Relaxed structures: Y3Au2Ag3

A uniaxial stress strained Y3Au2Ag3 along [11-20]. Positive strain is tensile. Indices refer to the conventional cell of the ordered crystal (P-62m). The atoms and the rest of the lattice relaxed, so that the only stress is the imposed one.

Y3Au2Ag3 (P-62m), relaxed in PBEsol (VASP):
{"group": "P-62m", "cell": {"a": 7.362, "c": 3.724}, "sites": [["Ag", "3g", 0, 0.227, 0.5], ["Au", "2d", "1/3", "2/3", 0.5], ["Y", "3f", 0, 0.6056, 0]]}

Y3Au2Ag3 (P-62m), +1% uniaxial strain along [11-20], relaxed in r2SCAN (VASP):
{"group": "Amm2", "cell": {"a": 3.744, "b": 12.886, "c": 7.538}, "sites": [["Ag", "2b", 0.5, 0, 0.7745], ["Ag", "4e", 0.5, 0.1127, 0.1128], ["Au", "4e", 0.5, 0.1669, 0.5004], ["Y", "2a", 0, 0, 0.3978], ["Y", "4d", 0, 0.1992, 0.8006]]}

Y3Au2Ag3 (P-62m), +1% uniaxial strain along [11-20], relaxed in PBEsol (VASP):
{"group": "Amm2", "cell": {"a": 3.709, "b": 12.717, "c": 7.436}, "sites": [["Ag", "2b", 0.5, 0, 0.7731], ["Ag", "4e", 0.5, 0.1135, 0.1137], ["Au", "4e", 0.5, 0.1668, 0.5003], ["Y", "2a", 0, 0, 0.3944], ["Y", "4d", 0, 0.1976, 0.8023]]}

Y3Au2Ag3 (P-62m), +2% uniaxial strain along [11-20], relaxed in r2SCAN (VASP):
{"group": "Amm2", "cell": {"a": 3.73, "b": 12.848, "c": 7.612}, "sites": [["Ag", "2b", 0.5, 0, 0.7746], ["Ag", "4e", 0.5, 0.1126, 0.1128], ["Au", "4e", 0.5, 0.1671, 0.5008], ["Y", "2a", 0, 0, 0.3979], ["Y", "4d", 0, 0.1997, 0.8001]]}

Y3Au2Ag3 (P-62m), +2% uniaxial strain along [11-20], relaxed in PBEsol (VASP):
{"group": "Amm2", "cell": {"a": 3.694, "b": 12.683, "c": 7.509}, "sites": [["Ag", "2b", 0.5, 0, 0.7731], ["Ag", "4e", 0.5, 0.1134, 0.1137], ["Au", "4e", 0.5, 0.167, 0.5007], ["Y", "2a", 0, 0, 0.3945], ["Y", "4d", 0, 0.198, 0.8018]]}

Y3Au2Ag3 (P-62m), +3% uniaxial strain along [11-20], relaxed in r2SCAN (VASP):
{"group": "Amm2", "cell": {"a": 3.716, "b": 12.813, "c": 7.687}, "sites": [["Ag", "2b", 0.5, 0, 0.7746], ["Ag", "4e", 0.5, 0.1125, 0.1126], ["Au", "4e", 0.5, 0.1674, 0.5014], ["Y", "2a", 0, 0, 0.398], ["Y", "4d", 0, 0.2001, 0.7997]]}

Y3Au2Ag3 (P-62m), +3% uniaxial strain along [11-20], relaxed in PBEsol (VASP):
{"group": "Amm2", "cell": {"a": 3.679, "b": 12.651, "c": 7.583}, "sites": [["Ag", "2b", 0.5, 0, 0.773], ["Ag", "4e", 0.5, 0.1133, 0.1136], ["Au", "4e", 0.5, 0.1672, 0.5013], ["Y", "2a", 0, 0, 0.3945], ["Y", "4d", 0, 0.1984, 0.8014]]}

Y3Au2Ag3 (P-62m), +3% uniaxial strain along [11-20], other dimensions held, relaxed in r2SCAN (VASP):
{"group": "Amm2", "cell": {"a": 3.758, "b": 12.926, "c": 7.687}, "sites": [["Ag", "2b", 0.5, 0, 0.7744], ["Ag", "4e", 0.5, 0.1125, 0.1127], ["Au", "4e", 0.5, 0.1673, 0.501], ["Y", "2a", 0, 0, 0.4003], ["Y", "4d", 0, 0.2008, 0.799]]}

Y3Au2Ag3 (P-62m), +3% uniaxial strain along [11-20], other dimensions held, relaxed in PBEsol (VASP):
{"group": "Amm2", "cell": {"a": 3.725, "b": 12.751, "c": 7.583}, "sites": [["Ag", "2b", 0.5, 0, 0.7728], ["Ag", "4e", 0.5, 0.1133, 0.1138], ["Au", "4e", 0.5, 0.1672, 0.5008], ["Y", "2a", 0, 0, 0.3964], ["Y", "4d", 0, 0.1989, 0.8008]]}
